Monoclinic La4CuO7 from first principles

The starting structure is a calculated one, made by putting other elements into a structure from the Materials Project or the Crystallography Open Database and relaxing it with the learned potential PET-OMat.

Method
We optimised the atoms and lattice with plane-wave r2SCAN in our DFT code, keeping the symmetry. For comparison we relaxed it with PBEsol (our DFT code) and the machine-learned potential MACE-MPA-0.

Computing times, on virtual CPUs of a shared AMD EPYC server
Method | k-points | One run
r2SCAN (our DFT code) | 8×8×8 | 1.8 min on 4 CPUs
r2SCAN (VASP) | 8×8×8 | not given
PBEsol (our DFT code) | 8×8×8 | 74 s on 2 CPUs
MS0 (VASP) | 8×8×8 | not given
r2SCAN+SOC (our DFT code) | 8×8×8 | 4.7 min on 6 CPUs
HSE06 (our DFT code) | 8×8×8 | 89 s on 16 CPUs
MACE-MPA-0 | n/a | under 1 s on 1 CPU
PBEsol+DMFT (w2dynamics) | 10×10×10 | not given
One run is the wall time to compute the 12-atom cell from scratch, at fixed geometry with those k-points, plus any analysis of its bands, orbitals and charges, which differs between methods. DMFT's k-points and times are for primitive cells, which can have fewer atoms, and one run covers its bands and all the iterations of its loop.

The density of states is a broadened average over interpolated bands, and can be 20% or more from the value at the Fermi level itself.

Structure
The crystal is monoclinic (C2/m). Its primitive cell in extended XYZ format, in Å:
12
Lattice="0 -4.0524 0 -6.6777 2.0262 -0.0375 -0.3571 2.0262 -6.7294" pbc="T T T"
O 0 -2.026 0
O -4.912 -2.026 -0.738
O -2.123 2.026 -6.029
O -1.141 -2.026 -2.997
O -5.894 2.026 -3.77
O -4.022 0 -4.743
O -3.013 0 -2.024
Cu 0 0 0
La -2.31 -2.026 -1.034
La -4.725 2.026 -5.733
La -5.367 0 -2.596
La -1.668 0 -4.171

Stability
At 0 K, PBEsol finds no imaginary vibration at the zone centre.

Properties
Property | r2SCAN | PBEsol | MACE-MPA-0
Formation energy (eV/atom) | −3.212 | −3.014 | −3.137
Bulk modulus (GPa) | n/a | 129 | 116
Density of states within 0.4 eV of E_F (states/eV per atom) | 0.06 | 0.06 | n/a
Shear modulus (GPa) | n/a | 55 | 48